Relaxed structures: ZnTa2N4

In ZnTa2N4, one N atom in 32 was replaced by C, P or S. All runs used one cell of 56 atoms, in which the atoms and the lattice relaxed.

ZnTa2N4 (Fd-3m), relaxed in BEEF-vdW (VASP):
{"group": "Fd-3m", "origin": 2, "cell": {"a": 8.803}, "sites": [["N", "32e", 0.0112, 0.0112, 0.2388], ["Ta", "16c", 0, 0, 0], ["Zn", "8b", 0.125, 0.125, 0.625]]}

ZnTa2N4 (Fd-3m), relaxed in HSE06 (our DFT code):
{"group": "Fd-3m", "origin": 2, "cell": {"a": 8.73}, "sites": [["N", "32e", 0.0115, 0.0115, 0.2385], ["Ta", "16c", 0, 0, 0], ["Zn", "8b", 0.125, 0.125, 0.625]]}

C substituting for N in ZnTa2N4 (Fd-3m), 1 in 32, relaxed in r2SCAN (our DFT code):
{"group": "R3m", "cell": {"a": 12.368, "c": 15.165}, "sites": [["C", "3a", 0, 0, 0.8827], ["N", "3a", 0, 0, 0.3642], ["N", "9b", 0.0007, 0.5003, 0.8859], ["N", "9b", 0.002, 0.501, 0.3643], ["N", "9b", 0.0774, 0.1548, 0.0356], ["N", "9b", 0.0913, 0.1826, 0.5422], ["N", "9b", 0.1515, 0.0757, 0.2097], ["N", "9b", 0.1798, 0.0899, 0.7007], ["N", "18c", 0.0125, 0.2564, 0.3681], ["N", "18c", 0.0902, 0.4083, 0.5427], ["Ta", "3a", 0, 0, 0.1337], ["Ta", "9b", 0.0845, 0.1689, 0.2955], ["Ta", "9b", 0.1637, 0.0819, 0.9628], ["Ta", "9b", 0.1674, 0.3348, 0.4654], ["Ta", "18c", 0.0843, 0.4154, 0.2939], ["Zn", "3a", 0, 0, 0.5002], ["Zn", "3a", 0, 0, 0.7498], ["Zn", "9b", 0.0002, 0.5001, 0.5006], ["Zn", "9b", 0.1668, 0.3337, 0.0842]]}

C substituting for N in ZnTa2N4 (Fd-3m), 1 in 32, relaxed in PBEsol (our DFT code):
{"group": "R3m", "cell": {"a": 12.311, "c": 15.093}, "sites": [["C", "3a", 0, 0, 0.8823], ["N", "3a", 0, 0, 0.365], ["N", "9b", 0.0008, 0.5004, 0.8854], ["N", "9b", 0.0019, 0.501, 0.365], ["N", "9b", 0.0777, 0.1553, 0.0362], ["N", "9b", 0.0909, 0.1819, 0.5424], ["N", "9b", 0.1521, 0.0761, 0.2098], ["N", "9b", 0.1793, 0.0896, 0.7014], ["N", "18c", 0.012, 0.2561, 0.3687], ["N", "18c", 0.0899, 0.4087, 0.5428], ["Ta", "3a", 0, 0, 0.1326], ["Ta", "9b", 0.0843, 0.1686, 0.2951], ["Ta", "9b", 0.1641, 0.0821, 0.9623], ["Ta", "9b", 0.1675, 0.335, 0.4642], ["Ta", "18c", 0.084, 0.4156, 0.2934], ["Zn", "3a", 0, 0, 0.5004], ["Zn", "3a", 0, 0, 0.7496], ["Zn", "9b", 0.0001, 0.5001, 0.5007], ["Zn", "9b", 0.1668, 0.3336, 0.0842]]}

C substituting for N in ZnTa2N4 (Fd-3m), 1 in 32, relaxed in BEEF-vdW (VASP):
{"group": "R3m", "cell": {"a": 12.485, "c": 15.312}, "sites": [["C", "3a", 0, 0, 0.8833], ["N", "3a", 0, 0, 0.3635], ["N", "9b", 0.0006, 0.5003, 0.8863], ["N", "9b", 0.0021, 0.501, 0.3637], ["N", "9b", 0.0775, 0.155, 0.0347], ["N", "9b", 0.0914, 0.1829, 0.5419], ["N", "9b", 0.1511, 0.0755, 0.2092], ["N", "9b", 0.1796, 0.0898, 0.6999], ["N", "18c", 0.0122, 0.2562, 0.3671], ["N", "18c", 0.0904, 0.4081, 0.5422], ["Ta", "3a", 0, 0, 0.135], ["Ta", "9b", 0.0847, 0.1694, 0.2959], ["Ta", "9b", 0.1631, 0.0816, 0.9632], ["Ta", "9b", 0.1672, 0.3345, 0.4672], ["Ta", "18c", 0.0845, 0.4152, 0.2948], ["Zn", "3a", 0, 0, 0.5004], ["Zn", "3a", 0, 0, 0.7505], ["Zn", "9b", 0.0001, 0.5001, 0.5008], ["Zn", "9b", 0.1668, 0.3336, 0.0847]]}

C substituting for N in ZnTa2N4 (Fd-3m), 1 in 32, relaxed in HSE06 (our DFT code):
{"group": "R3m", "cell": {"a": 12.374, "c": 15.173}, "sites": [["C", "3a", 0, 0, 0.883], ["N", "3a", 0, 0, 0.3635], ["N", "9b", 0.0006, 0.5003, 0.8866], ["N", "9b", 0.002, 0.501, 0.3636], ["N", "9b", 0.077, 0.1541, 0.0352], ["N", "9b", 0.0917, 0.1833, 0.5423], ["N", "9b", 0.1507, 0.0753, 0.2098], ["N", "9b", 0.1804, 0.0902, 0.7002], ["N", "18c", 0.0131, 0.2567, 0.3676], ["N", "18c", 0.0907, 0.4079, 0.5427], ["Ta", "3a", 0, 0, 0.1341], ["Ta", "9b", 0.0845, 0.1691, 0.2956], ["Ta", "9b", 0.1638, 0.0819, 0.9631], ["Ta", "9b", 0.1675, 0.335, 0.466], ["Ta", "18c", 0.0844, 0.4153, 0.2941], ["Zn", "3a", 0, 0, 0.5004], ["Zn", "3a", 0, 0, 0.7495], ["Zn", "9b", 0.0002, 0.5001, 0.5008], ["Zn", "9b", 0.1669, 0.3338, 0.0843]]}

P substituting for N in ZnTa2N4 (Fd-3m), 1 in 32, relaxed in r2SCAN (our DFT code):
{"group": "R3m", "cell": {"a": 12.427, "c": 15.228}, "sites": [["N", "3a", 0, 0, 0.3663], ["N", "9b", 0.0037, 0.5018, 0.8857], ["N", "9b", 0.0068, 0.5034, 0.3636], ["N", "9b", 0.0769, 0.1537, 0.0393], ["N", "9b", 0.0904, 0.1808, 0.5452], ["N", "9b", 0.1522, 0.0761, 0.2136], ["N", "9b", 0.1824, 0.0912, 0.7], ["N", "18c", 0.0166, 0.2589, 0.3727], ["N", "18c", 0.0876, 0.4071, 0.5454], ["P", "3a", 0, 0, 0.8662], ["Ta", "3a", 0, 0, 0.1421], ["Ta", "9b", 0.0853, 0.1707, 0.301], ["Ta", "9b", 0.1699, 0.0849, 0.9745], ["Ta", "9b", 0.1762, 0.3524, 0.4558], ["Ta", "18c", 0.0018, 0.2509, 0.6172], ["Zn", "3a", 0, 0, 0.4998], ["Zn", "3a", 0, 0, 0.7191], ["Zn", "9b", 0.0007, 0.5004, 0.5017], ["Zn", "9b", 0.1689, 0.3377, 0.0845]]}

P substituting for N in ZnTa2N4 (Fd-3m), 1 in 32, relaxed in PBEsol (our DFT code):
{"group": "R3m", "cell": {"a": 12.367, "c": 15.153}, "sites": [["N", "3a", 0, 0, 0.3664], ["N", "9b", 0.0041, 0.5021, 0.8851], ["N", "9b", 0.0073, 0.5037, 0.3644], ["N", "9b", 0.077, 0.1541, 0.0397], ["N", "9b", 0.0903, 0.1806, 0.5445], ["N", "9b", 0.1529, 0.0764, 0.2133], ["N", "9b", 0.1822, 0.0911, 0.7003], ["N", "18c", 0.0159, 0.2587, 0.3729], ["N", "18c", 0.0879, 0.4083, 0.5458], ["P", "3a", 0, 0, 0.8649], ["Ta", "3a", 0, 0, 0.1402], ["Ta", "9b", 0.0851, 0.1701, 0.2997], ["Ta", "9b", 0.1703, 0.0852, 0.9735], ["Ta", "9b", 0.1749, 0.3498, 0.4563], ["Ta", "18c", 0.0015, 0.2509, 0.6183], ["Zn", "3a", 0, 0, 0.4996], ["Zn", "3a", 0, 0, 0.7174], ["Zn", "9b", 0.0011, 0.5005, 0.5017], ["Zn", "9b", 0.1687, 0.3374, 0.0844]]}

P substituting for N in ZnTa2N4 (Fd-3m), 1 in 32, relaxed in BEEF-vdW (VASP):
{"group": "R3m", "cell": {"a": 12.541, "c": 15.377}, "sites": [["N", "3a", 0, 0, 0.3656], ["N", "9b", 0.0031, 0.5016, 0.8863], ["N", "9b", 0.0063, 0.5031, 0.3633], ["N", "9b", 0.0769, 0.1537, 0.0385], ["N", "9b", 0.0903, 0.1807, 0.5461], ["N", "9b", 0.1519, 0.0759, 0.2133], ["N", "9b", 0.183, 0.0915, 0.7007], ["N", "18c", 0.0169, 0.2586, 0.3725], ["N", "18c", 0.0873, 0.4062, 0.5451], ["P", "3a", 0, 0, 0.8669], ["Ta", "3a", 0, 0, 0.1429], ["Ta", "9b", 0.0856, 0.1712, 0.3013], ["Ta", "9b", 0.1694, 0.0847, 0.9746], ["Ta", "9b", 0.1762, 0.3524, 0.4554], ["Ta", "18c", 0.0024, 0.2511, 0.6169], ["Zn", "3a", 0, 0, 0.4993], ["Zn", "3a", 0, 0, 0.7198], ["Zn", "9b", 0.0005, 0.5002, 0.5019], ["Zn", "9b", 0.1692, 0.3383, 0.0848]]}

P substituting for N in ZnTa2N4 (Fd-3m), 1 in 32, relaxed in HSE06 (our DFT code):
{"group": "R3m", "cell": {"a": 12.432, "c": 15.233}, "sites": [["N", "3a", 0, 0, 0.3657], ["N", "9b", 0.0037, 0.5018, 0.8864], ["N", "9b", 0.0068, 0.5034, 0.3629], ["N", "9b", 0.0764, 0.1528, 0.0389], ["N", "9b", 0.0906, 0.1811, 0.5457], ["N", "9b", 0.1514, 0.0757, 0.2139], ["N", "9b", 0.1829, 0.0914, 0.6999], ["N", "18c", 0.0176, 0.2594, 0.3726], ["N", "18c", 0.0879, 0.4067, 0.5457], ["P", "3a", 0, 0, 0.8664], ["Ta", "3a", 0, 0, 0.1424], ["Ta", "9b", 0.0854, 0.1709, 0.3011], ["Ta", "9b", 0.1699, 0.0849, 0.9746], ["Ta", "9b", 0.1764, 0.3529, 0.4555], ["Ta", "18c", 0.0021, 0.251, 0.6169], ["Zn", "3a", 0, 0, 0.4995], ["Zn", "3a", 0, 0, 0.7183], ["Zn", "9b", 0.001, 0.5005, 0.5019], ["Zn", "9b", 0.169, 0.338, 0.0846]]}

S substituting for N in ZnTa2N4 (Fd-3m), 1 in 32, relaxed in r2SCAN (our DFT code):
{"group": "R3m", "cell": {"a": 12.425, "c": 15.164}, "sites": [["N", "3a", 0, 0, 0.3663], ["N", "9b", 0.0022, 0.5011, 0.8849], ["N", "9b", 0.0045, 0.5022, 0.3654], ["N", "9b", 0.0761, 0.1522, 0.0389], ["N", "9b", 0.0906, 0.1811, 0.5451], ["N", "9b", 0.152, 0.076, 0.2135], ["N", "9b", 0.1824, 0.0912, 0.7014], ["N", "18c", 0.0164, 0.2588, 0.3724], ["N", "18c", 0.0901, 0.4087, 0.5472], ["S", "3a", 0, 0, 0.8665], ["Ta", "3a", 0, 0, 0.1367], ["Ta", "9b", 0.0841, 0.1681, 0.2981], ["Ta", "9b", 0.1726, 0.3452, 0.456], ["Ta", "9b", 0.175, 0.0875, 0.9725], ["Ta", "18c", 0.0837, 0.4164, 0.2851], ["Zn", "3a", 0, 0, 0.5], ["Zn", "3a", 0, 0, 0.7168], ["Zn", "9b", 0.0019, 0.5009, 0.5034], ["Zn", "9b", 0.1679, 0.3357, 0.0825]]}

S substituting for N in ZnTa2N4 (Fd-3m), 1 in 32, relaxed in PBEsol (our DFT code):
{"group": "R3m", "cell": {"a": 12.366, "c": 15.094}, "sites": [["N", "3a", 0, 0, 0.3665], ["N", "9b", 0.0025, 0.5013, 0.8844], ["N", "9b", 0.0052, 0.5026, 0.3659], ["N", "9b", 0.0763, 0.1527, 0.0394], ["N", "9b", 0.0904, 0.1808, 0.5446], ["N", "9b", 0.1528, 0.0764, 0.2133], ["N", "9b", 0.1822, 0.0911, 0.7018], ["N", "18c", 0.0155, 0.2585, 0.3726], ["N", "18c", 0.0901, 0.4096, 0.5473], ["S", "3a", 0, 0, 0.8658], ["Ta", "3a", 0, 0, 0.135], ["Ta", "9b", 0.0839, 0.1678, 0.297], ["Ta", "9b", 0.1716, 0.3432, 0.4565], ["Ta", "9b", 0.175, 0.0875, 0.9716], ["Ta", "18c", 0.0836, 0.4163, 0.2861], ["Zn", "3a", 0, 0, 0.5], ["Zn", "3a", 0, 0, 0.7159], ["Zn", "9b", 0.0019, 0.5009, 0.5032], ["Zn", "9b", 0.1678, 0.3357, 0.0826]]}

S substituting for N in ZnTa2N4 (Fd-3m), 1 in 32, relaxed in BEEF-vdW (VASP):
{"group": "R3m", "cell": {"a": 12.537, "c": 15.31}, "sites": [["N", "3a", 0, 0, 0.3659], ["N", "9b", 0.0019, 0.5009, 0.8854], ["N", "9b", 0.0043, 0.5022, 0.3649], ["N", "9b", 0.076, 0.1521, 0.0383], ["N", "9b", 0.0902, 0.1803, 0.5463], ["N", "9b", 0.1516, 0.0758, 0.2135], ["N", "9b", 0.1827, 0.0913, 0.702], ["N", "18c", 0.0169, 0.2586, 0.3726], ["N", "18c", 0.0897, 0.4081, 0.5473], ["S", "3a", 0, 0, 0.8673], ["Ta", "3a", 0, 0, 0.1382], ["Ta", "9b", 0.0843, 0.1686, 0.2988], ["Ta", "9b", 0.1734, 0.3467, 0.4546], ["Ta", "9b", 0.1746, 0.0873, 0.973], ["Ta", "18c", 0.0003, 0.25, 0.6173], ["Zn", "3a", 0, 0, 0.4997], ["Zn", "3a", 0, 0, 0.7169], ["Zn", "9b", 0.0017, 0.5008, 0.5035], ["Zn", "9b", 0.1679, 0.3358, 0.0827]]}
